Cubic Ca4SeO3 from first principles

This crystal was derived from CaSe (Fm-3m) by replacing 75% of the Se by O in an ordered pattern.

Structure relaxed by PBEsol in the program VASP. Relaxed separately: the machine-learned potential MACE-MPA-0.

Computing times, on virtual CPUs of a shared server
Method | k-points | One run
PBEsol (VASP) | 4×4×4 | 38 s on 1 CPU
MACE-MPA-0 | n/a | under 1 s on 1 CPU
One run is the wall time to compute the 8-atom cell from scratch, at fixed geometry with those k-points, plus any analysis of its bands, orbitals and charges, which differs between methods.

A machine-learned potential finds that this structure, once disturbed, distorts and gains at least 177 meV per atom.

The crystal is cubic (Pm-3m). Its primitive cell in extended XYZ format, in Å:
8
Lattice="0 3.646 -3.646 0 -3.646 -3.646 -5.1563 0 0" pbc="T T T"
Ca 0 0 0
Ca -2.578 -1.823 -1.823
Ca -2.578 1.823 -1.823
Ca 0 0 -3.646
O -2.578 0 -3.646
O 0 1.823 -1.823
O 0 -1.823 -1.823
Se -2.578 0 0

At 0 K, PBEsol finds it unstable, with imaginary vibration at the zone centre (down to 104i cm⁻¹).

Band gap (eV): PBEsol gives 2.59
Formation energy (eV/atom): PBEsol gives −2.430, MACE-MPA-0 gives −2.463
Volume per atom (Å³): PBEsol gives 17.14, MACE-MPA-0 gives 17.91
Bulk modulus (GPa): PBEsol gives 82, MACE-MPA-0 gives 86
Harmonic-mean electron mass (m_e): PBEsol gives 0.473
Harmonic-mean hole mass (m_e): PBEsol gives 0.57
Mean electronic permittivity: PBEsol gives 4.62
Shear modulus (GPa): PBEsol gives 58, MACE-MPA-0 gives 55
Debye temperature from elasticity (K): PBEsol gives 520, MACE-MPA-0 gives 513

In PBEsol the gap is direct in this ordered cell; the valence edge is mainly O p and Se p; the conduction edge is mainly Ca d.